Relaxed structures: Hf2GeSb

In Hf2GeSb, one Sb atom in 13 was replaced by Ga, Pb or Bi. All runs used one cell of 52 atoms, in which the atoms and the lattice relaxed.

Hf2GeSb (R3m), relaxed in r2SCAN:
{"group": "R3m", "cell": {"a": 3.904, "c": 20.054}, "sites": [["Ge", "3a", 0, 0, 0.4089], ["Hf", "3a", 0, 0, 0.8122], ["Hf", "3a", 0, 0, 0.9999], ["Sb", "3a", 0, 0, 0.2396]]}

Hf2GeSb (R3m), relaxed in PBEsol:
{"group": "R3m", "cell": {"a": 3.861, "c": 19.958}, "sites": [["Ge", "3a", 0, 0, 0.4087], ["Hf", "3a", 0, 0, 0.8124], ["Hf", "3a", 0, 0, 0.9999], ["Sb", "3a", 0, 0, 0.2395]]}

Hf2GeSb (R3m), relaxed in HSE06:
{"group": "R3m", "cell": {"a": 3.901, "c": 20.072}, "sites": [["Ge", "3a", 0, 0, 0.4088], ["Hf", "3a", 0, 0, 0.8123], ["Hf", "3a", 0, 0, 0.9997], ["Sb", "3a", 0, 0, 0.2396]]}

Hf2GeSb (R3m), relaxed in HSE12:
{"group": "R3m", "cell": {"a": 3.898, "c": 20.056}, "sites": [["Ge", "3a", 0, 0, 0.5912], ["Hf", "3a", 0, 0, 0.0003], ["Hf", "3a", 0, 0, 0.1877], ["Sb", "3a", 0, 0, 0.7603]]}

Ga substituting for Sb in Hf2GeSb (R3m), 1 in 13, relaxed in r2SCAN:
{"group": "R3", "cell": {"a": 14.123, "c": 19.851}, "sites": [["Ga", "3a", 0, 0, 0.7847], ["Ge", "3a", 0, 0, 0.9357], ["Ge", "9b", 0.0254, 0.5899, 0.6128], ["Ge", "9b", 0.0512, 0.1797, 0.2806], ["Ge", "9b", 0.1008, 0.3531, 0.6158], ["Ge", "9b", 0.1793, 0.1275, 0.6171], ["Hf", "3a", 0, 0, 0.3497], ["Hf", "3a", 0, 0, 0.5407], ["Hf", "9b", 0.0276, 0.5912, 0.0175], ["Hf", "9b", 0.0294, 0.5924, 0.2057], ["Hf", "9b", 0.0497, 0.1731, 0.6908], ["Hf", "9b", 0.0513, 0.1862, 0.8689], ["Hf", "9b", 0.103, 0.3584, 0.016], ["Hf", "9b", 0.1043, 0.3585, 0.2054], ["Hf", "9b", 0.176, 0.1254, 0.0138], ["Hf", "9b", 0.1771, 0.1267, 0.2045], ["Sb", "9b", 0.0213, 0.5896, 0.4441], ["Sb", "9b", 0.0508, 0.1783, 0.1098], ["Sb", "9b", 0.1005, 0.3542, 0.4445], ["Sb", "9b", 0.178, 0.1262, 0.4447]]}

Ga substituting for Sb in Hf2GeSb (R3m), 1 in 13, relaxed in PBEsol:
{"group": "R3", "cell": {"a": 13.822, "c": 20.12}, "sites": [["Ga", "3a", 0, 0, 0.0849], ["Ge", "3a", 0, 0, 0.2577], ["Ge", "9b", 0.0273, 0.5886, 0.9212], ["Ge", "9b", 0.0518, 0.18, 0.5877], ["Ge", "9b", 0.1024, 0.3577, 0.9224], ["Ge", "9b", 0.1806, 0.1294, 0.9199], ["Hf", "3a", 0, 0, 0.6584], ["Hf", "3a", 0, 0, 0.8456], ["Hf", "9b", 0.0229, 0.5886, 0.5125], ["Hf", "9b", 0.0258, 0.5915, 0.3248], ["Hf", "9b", 0.0473, 0.1737, 0.1799], ["Hf", "9b", 0.0497, 0.1753, 0.9917], ["Hf", "9b", 0.1011, 0.3591, 0.5122], ["Hf", "9b", 0.1022, 0.3595, 0.3258], ["Hf", "9b", 0.1804, 0.1287, 0.3267], ["Hf", "9b", 0.181, 0.1284, 0.5126], ["Sb", "9b", 0.0292, 0.5899, 0.7524], ["Sb", "9b", 0.0517, 0.1798, 0.4193], ["Sb", "9b", 0.1052, 0.3613, 0.7515], ["Sb", "9b", 0.1796, 0.1285, 0.7524]]}

Ga substituting for Sb in Hf2GeSb (R3m), 1 in 13, relaxed in HSE06 (doubtful: this method may have relaxed the cell to another structure than the given one):
{"group": "R3", "cell": {"a": 14.13, "c": 19.828}, "sites": [["Ga", "3a", 0, 0, 0.7875], ["Ge", "3a", 0, 0, 0.9304], ["Ge", "9b", 0.0245, 0.5901, 0.6128], ["Ge", "9b", 0.0511, 0.1795, 0.2807], ["Ge", "9b", 0.1001, 0.3521, 0.6158], ["Ge", "9b", 0.1791, 0.1273, 0.6181], ["Hf", "3a", 0, 0, 0.3498], ["Hf", "3a", 0, 0, 0.5414], ["Hf", "9b", 0.028, 0.5909, 0.0179], ["Hf", "9b", 0.0306, 0.5931, 0.2058], ["Hf", "9b", 0.0499, 0.174, 0.692], ["Hf", "9b", 0.0529, 0.1913, 0.8685], ["Hf", "9b", 0.1035, 0.3585, 0.0159], ["Hf", "9b", 0.1051, 0.3578, 0.2054], ["Hf", "9b", 0.175, 0.1245, 0.0124], ["Hf", "9b", 0.176, 0.126, 0.2044], ["Sb", "9b", 0.0192, 0.5892, 0.4439], ["Sb", "9b", 0.0507, 0.1776, 0.1092], ["Sb", "9b", 0.0992, 0.3523, 0.4447], ["Sb", "9b", 0.1776, 0.1257, 0.4449]]}

Ga substituting for Sb in Hf2GeSb (R3m), 1 in 13, relaxed in HSE12 (doubtful: this method may have relaxed the cell to another structure than the given one):
{"group": "R3", "cell": {"a": 14.125, "c": 19.804}, "sites": [["Ga", "3a", 0, 0, 0.788], ["Ge", "3a", 0, 0, 0.9298], ["Ge", "9b", 0.0243, 0.5902, 0.6127], ["Ge", "9b", 0.0511, 0.1795, 0.2807], ["Ge", "9b", 0.1, 0.352, 0.6158], ["Ge", "9b", 0.1791, 0.1272, 0.6184], ["Hf", "3a", 0, 0, 0.3497], ["Hf", "3a", 0, 0, 0.5415], ["Hf", "9b", 0.0281, 0.5908, 0.0179], ["Hf", "9b", 0.031, 0.5932, 0.2059], ["Hf", "9b", 0.05, 0.174, 0.6923], ["Hf", "9b", 0.0532, 0.192, 0.8683], ["Hf", "9b", 0.1036, 0.3586, 0.0158], ["Hf", "9b", 0.1052, 0.3576, 0.2054], ["Hf", "9b", 0.1752, 0.1246, 0.0122], ["Hf", "9b", 0.1757, 0.1258, 0.2044], ["Sb", "9b", 0.0189, 0.5892, 0.4439], ["Sb", "9b", 0.0507, 0.1775, 0.1091], ["Sb", "9b", 0.099, 0.3521, 0.4448], ["Sb", "9b", 0.1775, 0.1256, 0.445]]}

Pb substituting for Sb in Hf2GeSb (R3m), 1 in 13, relaxed in r2SCAN:
{"group": "R3", "cell": {"a": 14.094, "c": 20.053}, "sites": [["Ge", "3a", 0, 0, 0.055], ["Ge", "9b", 0.0251, 0.4359, 0.7194], ["Ge", "9b", 0.0512, 0.8716, 0.3856], ["Ge", "9b", 0.1015, 0.7432, 0.7187], ["Ge", "9b", 0.179, 0.051, 0.7194], ["Hf", "3a", 0, 0, 0.4612], ["Hf", "3a", 0, 0, 0.6493], ["Hf", "9b", 0.0247, 0.4361, 0.1284], ["Hf", "9b", 0.0259, 0.4359, 0.3162], ["Hf", "9b", 0.0511, 0.8728, 0.9831], ["Hf", "9b", 0.0511, 0.8718, 0.7951], ["Hf", "9b", 0.1019, 0.743, 0.1285], ["Hf", "9b", 0.1037, 0.7442, 0.3157], ["Hf", "9b", 0.1805, 0.0513, 0.3162], ["Hf", "9b", 0.1836, 0.0532, 0.1275], ["Pb", "3a", 0, 0, 0.2211], ["Sb", "9b", 0.0252, 0.4351, 0.8885], ["Sb", "9b", 0.0513, 0.8721, 0.5552], ["Sb", "9b", 0.102, 0.7438, 0.8892], ["Sb", "9b", 0.1792, 0.0511, 0.8889]]}

Pb substituting for Sb in Hf2GeSb (R3m), 1 in 13, relaxed in PBEsol:
{"group": "R3", "cell": {"a": 13.911, "c": 20.031}, "sites": [["Ge", "3a", 0, 0, 0.9776], ["Ge", "9b", 0.0258, 0.4359, 0.6427], ["Ge", "9b", 0.051, 0.8712, 0.3095], ["Ge", "9b", 0.1016, 0.7434, 0.6416], ["Ge", "9b", 0.1789, 0.051, 0.6426], ["Hf", "3a", 0, 0, 0.3845], ["Hf", "3a", 0, 0, 0.5719], ["Hf", "9b", 0.0247, 0.4357, 0.0515], ["Hf", "9b", 0.026, 0.4358, 0.2387], ["Hf", "9b", 0.0512, 0.8729, 0.9056], ["Hf", "9b", 0.0515, 0.8716, 0.7181], ["Hf", "9b", 0.1013, 0.7437, 0.0517], ["Hf", "9b", 0.1037, 0.7444, 0.2385], ["Hf", "9b", 0.181, 0.0513, 0.2401], ["Hf", "9b", 0.183, 0.0532, 0.05], ["Pb", "3a", 0, 0, 0.1448], ["Sb", "9b", 0.0262, 0.4356, 0.8117], ["Sb", "9b", 0.0513, 0.8717, 0.4782], ["Sb", "9b", 0.1028, 0.7439, 0.8125], ["Sb", "9b", 0.1792, 0.0512, 0.8118]]}

Pb substituting for Sb in Hf2GeSb (R3m), 1 in 13, relaxed in HSE06:
{"group": "R3", "cell": {"a": 14.082, "c": 20.075}, "sites": [["Ge", "3a", 0, 0, 0.0552], ["Ge", "9b", 0.0251, 0.4358, 0.7195], ["Ge", "9b", 0.0511, 0.8715, 0.3857], ["Ge", "9b", 0.1014, 0.7433, 0.7188], ["Ge", "9b", 0.179, 0.051, 0.7194], ["Hf", "3a", 0, 0, 0.4613], ["Hf", "3a", 0, 0, 0.6491], ["Hf", "9b", 0.0245, 0.4362, 0.1286], ["Hf", "9b", 0.026, 0.436, 0.316], ["Hf", "9b", 0.051, 0.8719, 0.7953], ["Hf", "9b", 0.051, 0.8729, 0.983], ["Hf", "9b", 0.1018, 0.7432, 0.1288], ["Hf", "9b", 0.1039, 0.7443, 0.3155], ["Hf", "9b", 0.1805, 0.0512, 0.316], ["Hf", "9b", 0.1837, 0.0534, 0.1277], ["Pb", "3a", 0, 0, 0.2209], ["Sb", "9b", 0.0251, 0.4349, 0.8884], ["Sb", "9b", 0.0513, 0.8721, 0.555], ["Sb", "9b", 0.1018, 0.7439, 0.8891], ["Sb", "9b", 0.1791, 0.0511, 0.8889]]}

Pb substituting for Sb in Hf2GeSb (R3m), 1 in 13, relaxed in HSE12:
{"group": "R3", "cell": {"a": 14.074, "c": 20.057}, "sites": [["Ge", "3a", 0, 0, 0.0554], ["Ge", "9b", 0.025, 0.4358, 0.7195], ["Ge", "9b", 0.0511, 0.8715, 0.3856], ["Ge", "9b", 0.1014, 0.7433, 0.7188], ["Ge", "9b", 0.1789, 0.051, 0.7194], ["Hf", "3a", 0, 0, 0.4613], ["Hf", "3a", 0, 0, 0.6491], ["Hf", "9b", 0.0243, 0.4362, 0.1286], ["Hf", "9b", 0.026, 0.436, 0.3161], ["Hf", "9b", 0.051, 0.8721, 0.7954], ["Hf", "9b", 0.051, 0.8729, 0.9831], ["Hf", "9b", 0.1018, 0.7431, 0.1288], ["Hf", "9b", 0.104, 0.7442, 0.3155], ["Hf", "9b", 0.1803, 0.0512, 0.3158], ["Hf", "9b", 0.1839, 0.0534, 0.1279], ["Pb", "3a", 0, 0, 0.2207], ["Sb", "9b", 0.0249, 0.4348, 0.8883], ["Sb", "9b", 0.0513, 0.8721, 0.555], ["Sb", "9b", 0.1017, 0.7439, 0.8891], ["Sb", "9b", 0.1791, 0.0511, 0.8889]]}

Bi substituting for Sb in Hf2GeSb (R3m), 1 in 13, relaxed in r2SCAN:
{"group": "R3", "cell": {"a": 14.087, "c": 20.079}, "sites": [["Bi", "3a", 0, 0, 0.1451], ["Ge", "3a", 0, 0, 0.9768], ["Ge", "9b", 0.0264, 0.4361, 0.6428], ["Ge", "9b", 0.0512, 0.8718, 0.309], ["Ge", "9b", 0.1014, 0.7432, 0.6418], ["Ge", "9b", 0.1792, 0.0511, 0.6423], ["Hf", "3a", 0, 0, 0.3846], ["Hf", "3a", 0, 0, 0.5722], ["Hf", "9b", 0.0251, 0.4359, 0.0514], ["Hf", "9b", 0.0259, 0.4361, 0.2391], ["Hf", "9b", 0.0511, 0.8722, 0.9059], ["Hf", "9b", 0.0512, 0.8718, 0.718], ["Hf", "9b", 0.1023, 0.7434, 0.0515], ["Hf", "9b", 0.1033, 0.7445, 0.2389], ["Hf", "9b", 0.1819, 0.0519, 0.2403], ["Hf", "9b", 0.1828, 0.0533, 0.0504], ["Sb", "9b", 0.0258, 0.4354, 0.8115], ["Sb", "9b", 0.0513, 0.8717, 0.4783], ["Sb", "9b", 0.1024, 0.7439, 0.812], ["Sb", "9b", 0.1794, 0.0513, 0.8118]]}

Bi substituting for Sb in Hf2GeSb (R3m), 1 in 13, relaxed in PBEsol:
{"group": "R3", "cell": {"a": 13.929, "c": 19.991}, "sites": [["Bi", "3a", 0, 0, 0.7778], ["Ge", "3a", 0, 0, 0.9459], ["Ge", "9b", 0.0247, 0.5901, 0.6146], ["Ge", "9b", 0.051, 0.179, 0.2806], ["Ge", "9b", 0.1028, 0.3599, 0.6133], ["Ge", "9b", 0.1794, 0.1282, 0.6139], ["Hf", "3a", 0, 0, 0.3512], ["Hf", "3a", 0, 0, 0.5384], ["Hf", "9b", 0.0254, 0.5899, 0.2049], ["Hf", "9b", 0.0255, 0.5886, 0.0178], ["Hf", "9b", 0.0519, 0.1822, 0.683], ["Hf", "9b", 0.0537, 0.1829, 0.8726], ["Hf", "9b", 0.1026, 0.3584, 0.2051], ["Hf", "9b", 0.1027, 0.3591, 0.0175], ["Hf", "9b", 0.1787, 0.1276, 0.0173], ["Hf", "9b", 0.1794, 0.1283, 0.2051], ["Sb", "9b", 0.025, 0.5895, 0.4442], ["Sb", "9b", 0.0512, 0.1793, 0.1113], ["Sb", "9b", 0.1019, 0.3592, 0.4449], ["Sb", "9b", 0.1796, 0.1283, 0.4447]]}

Bi substituting for Sb in Hf2GeSb (R3m), 1 in 13, relaxed in HSE06:
{"group": "R3", "cell": {"a": 14.073, "c": 20.101}, "sites": [["Bi", "3a", 0, 0, 0.0857], ["Ge", "3a", 0, 0, 0.2539], ["Ge", "9b", 0.0248, 0.5901, 0.9222], ["Ge", "9b", 0.0511, 0.1791, 0.5884], ["Ge", "9b", 0.1028, 0.3597, 0.9212], ["Ge", "9b", 0.1794, 0.1282, 0.9217], ["Hf", "3a", 0, 0, 0.6587], ["Hf", "3a", 0, 0, 0.846], ["Hf", "9b", 0.0255, 0.5899, 0.5124], ["Hf", "9b", 0.0255, 0.5888, 0.3254], ["Hf", "9b", 0.0519, 0.1819, 0.9907], ["Hf", "9b", 0.0534, 0.1827, 0.1801], ["Hf", "9b", 0.1027, 0.3584, 0.5126], ["Hf", "9b", 0.1027, 0.3592, 0.3252], ["Hf", "9b", 0.1789, 0.1278, 0.325], ["Hf", "9b", 0.1793, 0.1282, 0.5126], ["Sb", "9b", 0.0251, 0.5895, 0.7522], ["Sb", "9b", 0.0512, 0.1794, 0.4191], ["Sb", "9b", 0.102, 0.3591, 0.7527], ["Sb", "9b", 0.1795, 0.1283, 0.7526]]}

Bi substituting for Sb in Hf2GeSb (R3m), 1 in 13, relaxed in HSE12:
{"group": "R3", "cell": {"a": 14.064, "c": 20.084}, "sites": [["Bi", "3a", 0, 0, 0.145], ["Ge", "3a", 0, 0, 0.9768], ["Ge", "9b", 0.0263, 0.4361, 0.6429], ["Ge", "9b", 0.0512, 0.8718, 0.3091], ["Ge", "9b", 0.1014, 0.7433, 0.6419], ["Ge", "9b", 0.1791, 0.0511, 0.6424], ["Hf", "3a", 0, 0, 0.3848], ["Hf", "3a", 0, 0, 0.5721], ["Hf", "9b", 0.025, 0.436, 0.0516], ["Hf", "9b", 0.0259, 0.436, 0.239], ["Hf", "9b", 0.0511, 0.8719, 0.7182], ["Hf", "9b", 0.0511, 0.8722, 0.9058], ["Hf", "9b", 0.1023, 0.7434, 0.0517], ["Hf", "9b", 0.1035, 0.7446, 0.2387], ["Hf", "9b", 0.1819, 0.0518, 0.24], ["Hf", "9b", 0.1827, 0.0534, 0.0507], ["Sb", "9b", 0.0258, 0.4353, 0.8113], ["Sb", "9b", 0.0513, 0.8717, 0.4782], ["Sb", "9b", 0.1023, 0.7438, 0.8119], ["Sb", "9b", 0.1794, 0.0512, 0.8117]]}
